Computed properties of CuCo5Ge3 (P63/mcm)

CuCo5Ge3 was derived from FeCo5Ge3 (P63/mcm) by replacing Fe by Cu.

The geometry is from PBEsol (GPAW, 650 eV cutoff) under symmetry constraints. Single-point runs followed with r2SCAN (VASP). Values from the machine-learned potential PET-OMat-S follow a separate relaxation.

Computing times, on virtual CPUs of a shared Intel Xeon server
Method | k-points | One run
PBEsol (GPAW) | 6×6×7 | 5 min on 8 CPUs
r2SCAN (VASP) | 6×6×7 | not given
r2SCAN-L (VASP) | 6×6×7 | not given
PET-OMat-S | n/a | under 1 s on 1 CPU
PBEsol+DMFT (w2dynamics) | 8×6×6 | not given
One run is the wall time to compute the 18-atom cell from scratch, at fixed geometry with those k-points, plus any analysis of its bands, orbitals and charges, which differs between methods. DMFT's k-points and times are for primitive cells, which can have fewer atoms, and one run covers its bands and all the iterations of its loop.

The density of states is a broadened average over interpolated bands, and can be 20% or more from the value at the Fermi level itself. Bulk CuCo5Ge3 was computed with parallel spins. At its relaxed geometry under PBEsol, the lower of two antiparallel starts ends within 15 meV per magnetic atom, so the true order is left open.

Property | PBEsol | PET-OMat-S | r2SCAN
Formation energy (eV/atom) | −0.168 | −0.109 | n/a
Spin moment per atom (μB) | 0.21 | n/a | 0.46
Volume per atom (Å³) | 11.37 | 11.77 | n/a
Bulk modulus (GPa) | n/a | 182 | n/a
Density of states within 0.4 eV of E_F (states/eV per atom) | 0.86 | n/a | 0.63

It has no band gap in PBEsol, and the states at the Fermi level are mainly Co d. Dynamical mean-field theory (PBEsol+DMFT in w2dynamics; U = 7.3 eV and J = 0.88 eV on Co d) describes the paramagnet at 600 K. Such results depend on U and J. The paramagnet is a Fermi liquid. It has a mass enhancement of 1.6 and no large unscreened d moment.

At 0 K, PET-OMat-S finds no imaginary vibration in a supercell of 36 atoms.

The crystal is hexagonal (P63/mcm). Its primitive cell in extended XYZ format, in Å:
18
Lattice="6.9116 0 0 -3.4558 5.9856 0 0 0 4.9486" pbc="T T T"
Cu 0 0 0
Cu 0 0 2.474
Co 0 3.99 0
Co 3.456 1.995 0
Co 3.456 1.995 2.474
Co 0 3.99 2.474
Co 2.137 0 1.237
Co 4.775 0 3.711
Co 1.068 1.85 3.711
Co 2.387 4.135 1.237
Co -1.068 1.85 1.237
Co -2.387 4.135 3.711
Ge 4.422 0 1.237
Ge 2.49 0 3.711
Ge 2.211 3.829 3.711
Ge 1.245 2.156 1.237
Ge -2.211 3.829 1.237
Ge -1.245 2.156 3.711